Relaxed structures: In8P3As2Sb3

One point defect at a time was put into In8P3As2Sb3: In vacancy (site 3 of 8); In vacancy (site 8 of 8); Sb vacancy (site 3 of 3). The perfect cell has 48 atoms. Its lattice was held, and the atoms relaxed.

In8P3As2Sb3 (Cm), relaxed in PBEsol:
{"group": "Cm", "cell": {"a": 7.551, "b": 4.36, "c": 28.707, "beta": 95.03}, "sites": [["As", "2a", 0.0326, 0, 0.098], ["As", "2a", 0.2798, 0, 0.8396], ["In", "2a", 0.0021, 0, 0.0063], ["In", "2a", 0.1231, 0.5, 0.8693], ["In", "2a", 0.1267, 0, 0.3803], ["In", "2a", 0.2478, 0.5, 0.2431], ["In", "2a", 0.2491, 0, 0.7472], ["In", "2a", 0.3759, 0, 0.1277], ["In", "2a", 0.3775, 0.5, 0.6325], ["In", "2a", 0.4985, 0, 0.4952], ["P", "2a", 0.1564, 0, 0.4692], ["P", "2a", 0.4057, 0, 0.2171], ["P", "2a", 0.4071, 0.5, 0.7213], ["Sb", "2a", 0.0312, 0.5, 0.5937], ["Sb", "2a", 0.1559, 0.5, 0.9677], ["Sb", "2a", 0.2805, 0.5, 0.3417]]}

A neutral In vacancy (site 3 of 8) in In8P3As2Sb3 (Cm), 48-atom cell, spin-polarized, relaxed in PBEsol:
47
Lattice="-6.5393 -3.7755 0 6.5393 -3.7755 0 2.1798 1.2585 28.5965" pbc="T T T"
In -6.532 -3.771 0.079
In -2.18 -3.782 0.079
In 2.174 -3.773 0.079
As -2.18 -3.782 2.723
As 2.174 -3.772 2.723
As 0.006 0.004 2.723
In 0 -5.034 3.597
In -2.18 -1.259 3.579
In 2.179 -1.259 3.597
P -0.001 -5.035 6.175
P -2.181 -1.259 6.163
P 2.179 -1.259 6.175
In -4.359 -2.517 6.925
In -0.003 -2.517 6.925
In 4.358 -2.52 6.925
Sb -4.362 -2.519 9.779
Sb 0.002 -2.518 9.778
Sb 4.36 -2.515 9.778
In -2.18 -3.773 10.955
In 2.182 -3.777 10.955
In -0.003 -0.002 10.957
P -2.181 -3.776 13.495
P 2.178 -3.776 13.495
P -0.002 -0.001 13.497
In -0.002 -5.034 14.281
In -2.183 -1.26 14.284
In 2.179 -1.26 14.281
Sb -0.001 -5.045 17.111
Sb -2.172 -1.254 17.113
Sb 2.17 -1.254 17.111
In -4.366 -2.52 18.365
In -0.001 -2.515 18.364
In 4.361 -2.519 18.364
P -4.389 -2.534 20.847
P -0.002 -2.477 20.844
P 4.393 -2.539 20.844
In -2.179 -3.779 21.369
In 2.178 -3.773 21.369
As 0.006 0.004 23.367
As -2.175 -3.774 24.039
As 2.184 -3.772 24.039
In 0.005 -5.186 24.615
In -2.042 -1.179 24.61
In 2.05 -1.178 24.615
Sb 0.001 -5.053 27.504
Sb -2.163 -1.249 27.501
Sb 2.164 -1.248 27.504

A neutral In vacancy (site 8 of 8) in In8P3As2Sb3 (Cm), 48-atom cell, spin-polarized, relaxed in PBEsol:
47
Lattice="-6.5393 -3.7755 0 6.5393 -3.7755 0 2.1798 1.2585 28.5965" pbc="T T T"
In -2.176 -3.777 0.445
In 2.177 -3.777 0.443
In 6.54 -3.772 0.445
As -1.949 -3.909 3.03
As 1.956 -3.905 3.028
As 6.539 -3.509 3.03
In -2.178 -1.26 3.546
In 2.179 -1.256 3.546
P 0.001 -5.033 5.793
P -2.178 -1.258 6.151
P 2.181 -1.257 6.151
In 2.106 -6.249 6.719
In 0.001 -2.603 6.719
In 4.435 -2.473 6.717
Sb 2.175 -6.289 9.617
Sb 0.001 -2.523 9.617
Sb 4.364 -2.514 9.616
In -2.178 -3.777 10.784
In 2.178 -3.776 10.785
In 6.539 -3.773 10.784
P -2.183 -3.775 13.347
P 2.181 -3.775 13.348
P -0.001 -0.003 13.347
In -0.002 -5.035 14.087
In -2.181 -1.259 14.093
In 2.178 -1.259 14.093
Sb -0.001 -5.034 16.944
Sb -2.18 -1.259 16.948
Sb 2.179 -1.258 16.948
In 2.178 -6.292 18.121
In 0 -2.519 18.121
In 4.359 -2.517 18.121
P 2.18 -6.291 20.662
P 0.001 -2.518 20.662
P 4.359 -2.517 20.662
In -2.18 -3.776 21.429
In 2.179 -3.776 21.439
In 0 0 21.429
As -2.18 -3.776 24.073
As 2.179 -3.776 24.086
As 0 0 24.073
In -0.006 -5.037 24.958
In -2.175 -1.262 24.958
In 2.179 -1.253 24.958
Sb 0.004 -5.032 27.782
Sb 4.357 -5.033 27.782
Sb 2.18 -1.261 27.782

A neutral Sb vacancy (site 3 of 3) in In8P3As2Sb3 (Cm), 48-atom cell, spin-polarized, relaxed in PBEsol:
47
Lattice="-6.5393 -3.7755 0 6.5393 -3.7755 0 2.1798 1.2585 28.5965" pbc="T T T"
As -2.18 -3.784 2.642
As 2.196 -3.766 2.643
As 6.532 -3.771 2.642
In -0.016 -5.043 3.512
In 4.362 -5.012 3.525
In 2.2 -1.267 3.525
P 0.013 -5.026 6.109
P -2.178 -1.269 6.117
P 2.172 -1.251 6.117
In 4.363 -2.515 6.835
In 2.181 -6.291 6.862
In 0.002 -2.517 6.862
Sb -4.357 -2.517 9.723
Sb 0.001 -2.515 9.723
Sb 4.36 -2.517 9.706
In -2.177 -3.78 10.87
In 2.183 -3.774 10.87
In 6.537 -3.771 10.87
P -2.18 -3.777 13.424
P 2.181 -3.775 13.424
P 6.538 -3.774 13.424
In 0 -5.034 14.187
In -2.18 -1.259 14.183
In 2.179 -1.258 14.183
Sb 0 -5.034 17.026
Sb -2.18 -1.26 17.02
Sb 2.179 -1.258 17.02
In -4.358 -2.519 18.156
In -0.001 -2.515 18.156
In 4.356 -2.519 18.155
P 2.177 -6.292 20.707
P -0.001 -2.52 20.707
P 4.361 -2.516 20.707
In -2.186 -3.773 21.475
In 2.183 -3.774 21.47
In -0.001 -0.006 21.475
As -2.228 -3.746 24.141
As 2.228 -3.747 24.133
As 0.001 -0.056 24.141
In 0.002 -5.033 24.625
In 4.358 -5.031 25.145
In 2.182 -1.261 25.145
Sb 4.334 -5.007 27.938
Sb 2.191 -1.294 27.938
In -0.037 -3.106 28.572
In 8.19 -2.255 28.572
In 4.913 -2.197 28.579
